Relaxed structures: RhCo2Pt3

A uniaxial stress strained RhCo2Pt3 along [100]. Positive strain is tensile. The atoms and the rest of the lattice relaxed, so that the only stress is the imposed one.

RhCo2Pt3 (P4/mmm), spin-polarized, relaxed in PBE:
{"group": "P4/mmm", "cell": {"a": 2.714, "c": 11.376}, "sites": [["Co", "2g", 0, 0, 0.3367], ["Pt", "1d", 0.5, 0.5, 0.5], ["Pt", "2h", 0.5, 0.5, 0.1771], ["Rh", "1a", 0, 0, 0]]}

RhCo2Pt3 (P4/mmm), -0.5% uniaxial strain along [100], spin-polarized, relaxed in PBE:
{"group": "Pmmm", "cell": {"a": 2.7, "b": 2.715, "c": 11.406}, "sites": [["Co", "2q", 0, 0, 0.3368], ["Pt", "1h", 0.5, 0.5, 0.5], ["Pt", "2t", 0.5, 0.5, 0.1771], ["Rh", "1a", 0, 0, 0]]}

RhCo2Pt3 (P4/mmm), +0.5% uniaxial strain along [100], spin-polarized, relaxed in PBE:
{"group": "Pmmm", "cell": {"a": 2.713, "b": 2.728, "c": 11.346}, "sites": [["Co", "2q", 0, 0, 0.3367], ["Pt", "1h", 0.5, 0.5, 0.5], ["Pt", "2t", 0.5, 0.5, 0.1771], ["Rh", "1a", 0, 0, 0]]}

RhCo2Pt3 (P4/mmm), +1% uniaxial strain along [100], spin-polarized, relaxed in PBE:
{"group": "Pmmm", "cell": {"a": 2.713, "b": 2.741, "c": 11.315}, "sites": [["Co", "2q", 0, 0, 0.3367], ["Pt", "1h", 0.5, 0.5, 0.5], ["Pt", "2t", 0.5, 0.5, 0.1771], ["Rh", "1a", 0, 0, 0]]}

RhCo2Pt3 (P4/mmm), +1% uniaxial strain along [100], other dimensions held, spin-polarized, relaxed in PBE:
{"group": "Pmmm", "cell": {"a": 2.714, "b": 2.741, "c": 11.376}, "sites": [["Co", "2q", 0, 0, 0.3367], ["Pt", "1h", 0.5, 0.5, 0.5], ["Pt", "2t", 0.5, 0.5, 0.177], ["Rh", "1a", 0, 0, 0]]}
